Relaxed structures: WSTe

Biaxial strain was applied to WSTe in the (0001) plane. Positive strain is tensile. Indices refer to the conventional cell of the ordered crystal (R3m). The atoms and the rest of the lattice relaxed, so that the only stress is the imposed one.

WSTe (R3m), relaxed in rev-vdW-DF2 (Quantum ESPRESSO):
{"group": "R3m", "cell": {"a": 3.354, "c": 19.864}, "sites": [["S", "3a", 0, 0, 0.584], ["Te", "3a", 0, 0, 0.7552], ["W", "3a", 0, 0, 0.9921]]}

WSTe (R3m), relaxed in optB88-vdW (VASP):
{"group": "R3m", "cell": {"a": 3.379, "c": 19.984}, "sites": [["S", "3a", 0, 0, 0.5845], ["Te", "3a", 0, 0, 0.7547], ["W", "3a", 0, 0, 0.9921]]}

WSTe (R3m), -0.5% biaxial strain in the (0001) plane, relaxed in r2SCAN+D3(BJ) (VASP):
{"group": "R3m", "cell": {"a": 3.33, "c": 19.887}, "sites": [["S", "3a", 0, 0, 0.5846], ["Te", "3a", 0, 0, 0.7546], ["W", "3a", 0, 0, 0.9921]]}

WSTe (R3m), -0.5% biaxial strain in the (0001) plane, relaxed in rev-vdW-DF2 (Quantum ESPRESSO):
{"group": "R3m", "cell": {"a": 3.338, "c": 19.926}, "sites": [["S", "3a", 0, 0, 0.416], ["Te", "3a", 0, 0, 0.2448], ["W", "3a", 0, 0, 0.0079]]}

WSTe (R3m), -0.5% biaxial strain in the (0001) plane, relaxed in optB88-vdW (VASP):
{"group": "R3m", "cell": {"a": 3.362, "c": 20.049}, "sites": [["S", "3a", 0, 0, 0.5845], ["Te", "3a", 0, 0, 0.7547], ["W", "3a", 0, 0, 0.9921]]}

WSTe (R3m), -1% biaxial strain in the (0001) plane, relaxed in r2SCAN+D3(BJ) (VASP):
{"group": "R3m", "cell": {"a": 3.314, "c": 19.945}, "sites": [["S", "3a", 0, 0, 0.4155], ["Te", "3a", 0, 0, 0.2453], ["W", "3a", 0, 0, 0.0079]]}

WSTe (R3m), -1% biaxial strain in the (0001) plane, relaxed in rev-vdW-DF2 (Quantum ESPRESSO):
{"group": "R3m", "cell": {"a": 3.321, "c": 19.989}, "sites": [["S", "3a", 0, 0, 0.4161], ["Te", "3a", 0, 0, 0.2447], ["W", "3a", 0, 0, 0.0079]]}

WSTe (R3m), -1% biaxial strain in the (0001) plane, relaxed in optB88-vdW (VASP):
{"group": "R3m", "cell": {"a": 3.346, "c": 20.114}, "sites": [["S", "3a", 0, 0, 0.5844], ["Te", "3a", 0, 0, 0.7548], ["W", "3a", 0, 0, 0.9921]]}

WSTe (R3m), -1% biaxial strain in the (0001) plane, relaxed in r2SCAN+rVV10 (VASP):
{"group": "R3m", "cell": {"a": 3.32, "c": 20.1}, "sites": [["S", "3a", 0, 0, 0.415], ["Te", "3a", 0, 0, 0.2459], ["W", "3a", 0, 0, 0.0078]]}

WSTe (R3m), -1.5% biaxial strain in the (0001) plane, relaxed in r2SCAN+D3(BJ) (VASP):
{"group": "R3m", "cell": {"a": 3.297, "c": 20.003}, "sites": [["S", "3a", 0, 0, 0.4156], ["Te", "3a", 0, 0, 0.2452], ["W", "3a", 0, 0, 0.0079]]}

WSTe (R3m), -1.5% biaxial strain in the (0001) plane, relaxed in rev-vdW-DF2 (Quantum ESPRESSO):
{"group": "R3m", "cell": {"a": 3.304, "c": 20.052}, "sites": [["S", "3a", 0, 0, 0.4162], ["Te", "3a", 0, 0, 0.2446], ["W", "3a", 0, 0, 0.0079]]}

WSTe (R3m), -1.5% biaxial strain in the (0001) plane, relaxed in optB88-vdW (VASP):
{"group": "R3m", "cell": {"a": 3.329, "c": 20.179}, "sites": [["S", "3a", 0, 0, 0.5844], ["Te", "3a", 0, 0, 0.7549], ["W", "3a", 0, 0, 0.9921]]}

WSTe (R3m), -1.5% biaxial strain in the (0001) plane, other dimensions held, relaxed in r2SCAN+D3(BJ) (VASP):
{"group": "R3m", "cell": {"a": 3.297, "c": 19.831}, "sites": [["S", "3a", 0, 0, 0.4162], ["Te", "3a", 0, 0, 0.2445], ["W", "3a", 0, 0, 0.0079]]}

WSTe (R3m), -1.5% biaxial strain in the (0001) plane, other dimensions held, relaxed in rev-vdW-DF2 (Quantum ESPRESSO):
{"group": "R3m", "cell": {"a": 3.304, "c": 19.863}, "sites": [["S", "3a", 0, 0, 0.4169], ["Te", "3a", 0, 0, 0.2439], ["W", "3a", 0, 0, 0.008]]}

WSTe (R3m), -1.5% biaxial strain in the (0001) plane, other dimensions held, relaxed in optB88-vdW (VASP):
{"group": "R3m", "cell": {"a": 3.329, "c": 19.984}, "sites": [["S", "3a", 0, 0, 0.5836], ["Te", "3a", 0, 0, 0.7556], ["W", "3a", 0, 0, 0.992]]}
